Relaxed structures: CaCoMnGe2

In CaCoMnGe2, one Ge atom in 10 was replaced by Si or Pb. All runs used one cell of 25 atoms, in which the atoms and the lattice relaxed.

Si substituting for Ge in CaCoMnGe2 (I-4m2), 1 in 10, spin-polarized, relaxed in PBEsol:
25
Lattice="1.9624 5.8791 5.2236 -1.9624 -5.8791 5.2236 5.8871 -1.9597 5.2236" pbc="T T T"
Co -0.017 -1.953 2.601
Mn 1.962 0 2.619
Ca 1.962 -1.96 5.22
Ca 1.963 1.96 5.22
Ge 0.001 -3.917 6.536
Ge 3.925 -3.919 6.453
Ge 3.929 -0.003 6.545
Ge 3.924 3.917 6.536
Co 1.98 -3.926 7.825
Mn 3.923 -1.988 7.828
Co 1.962 0 7.839
Mn -0.02 -1.961 7.855
Co 5.891 0.035 7.867
Mn 3.945 1.961 7.855
Ge 1.967 -5.885 9.146
Ge 1.959 -1.965 9.141
Ge 5.882 -1.954 9.146
Ge 1.966 1.965 9.141
Si 5.887 1.96 9.103
Ca 0 -0.002 10.437
Ca 3.924 0.002 10.437
Ca 3.925 -3.919 10.459
Ge 5.883 -1.957 11.768
Co 3.921 -1.994 13.09
Mn 5.889 0.028 13.051

Si substituting for Ge in CaCoMnGe2 (I-4m2), 1 in 10, spin-polarized, relaxed in r2SCAN (doubtful):
25
Lattice="2.0273 6.0729 5.2302 -2.0273 -6.0729 5.2302 6.0816 -2.0242 5.2302" pbc="T T T"
Co -0.009 -2.018 2.605
Mn 2.027 0 2.62
Ca 2.026 -2.024 5.229
Ca 2.028 2.024 5.229
Ge -0.002 -4.045 6.532
Ge 4.054 -4.049 6.459
Ge 4.059 0.002 6.536
Ge 4.057 4.045 6.532
Co 2.037 -4.055 7.835
Mn 4.055 -2.042 7.836
Co 2.027 0 7.845
Mn -0.025 -2.025 7.864
Co 6.083 0.046 7.879
Mn 4.079 2.025 7.864
Si 6.082 2.024 9.138
Ge 2.031 -6.082 9.167
Ge 2.023 -2.029 9.161
Ge 6.078 -2.015 9.167
Ge 2.031 2.03 9.161
Ca 4.054 -4.049 10.471
Ca 0.001 -0.001 10.453
Ca 4.053 0.001 10.453
Ge 6.077 -2.026 11.766
Co 4.053 -2.07 13.11
Mn 6.081 0.018 13.066

Pb substituting for Ge in CaCoMnGe2 (I-4m2), 1 in 10, spin-polarized, relaxed in PBEsol:
25
Lattice="1.9807 5.9399 5.3253 -1.9807 -5.9399 5.3253 5.9413 -1.9798 5.3253" pbc="T T T"
Ca 0.03 0.026 0.045
Co 0.03 -2.005 2.695
Mn 1.98 0 2.656
Ge 0.004 -0.016 3.981
Ca 1.951 -1.948 5.339
Ca 2.01 1.948 5.339
Ge 0.009 0.012 6.617
Ge 3.952 -0.012 6.617
Ge 0.009 -3.966 6.652
Ge 3.952 3.966 6.652
Ge 3.961 -3.96 6.827
Mn 0.14 -1.964 7.908
Co 5.93 -0.126 7.888
Mn 3.821 1.964 7.908
Co 1.95 -3.935 8.02
Mn 3.955 -1.926 8.012
Co 1.98 0 7.975
Ge 1.976 -5.924 9.306
Ge 2.002 -1.964 9.347
Ge 1.959 1.964 9.347
Pb 5.941 1.98 9.352
Ca 3.961 -3.96 10.655
Ca 3.931 -0.026 10.696
Co 3.972 -1.854 13.213
Mn 5.948 -0.054 13.338

Pb substituting for Ge in CaCoMnGe2 (I-4m2), 1 in 10, spin-polarized, relaxed in r2SCAN (doubtful):
25
Lattice="2.0542 6.1589 5.321 -2.0542 -6.1589 5.321 6.1638 -2.0534 5.321" pbc="T T T"
Co 0.018 -2.068 2.697
Mn 2.055 0 2.659
Ge 0.007 -0.014 3.996
Ca 2.025 -2.02 5.33
Ca 2.084 2.02 5.33
Ca -2.019 -6.132 5.355
Ge 0.016 -4.115 6.631
Ge 0.008 0.016 6.612
Ge 4.101 -0.017 6.612
Ge 4.093 4.115 6.631
Ge 4.109 -4.106 6.809
Mn 0.13 -2.043 7.903
Co 6.163 -0.128 7.878
Mn 3.979 2.043 7.903
Co 2.037 -4.091 8.018
Mn 4.109 -2.014 8.011
Co 2.055 0 7.974
Ge 2.048 -6.145 9.317
Ge 2.072 -2.04 9.342
Ge 2.037 2.04 9.342
Pb 6.164 2.053 9.357
Ca 4.109 -4.106 10.641
Ca 4.074 -0.027 10.676
Co 4.11 -1.926 13.199
Mn 6.164 -0.04 13.332
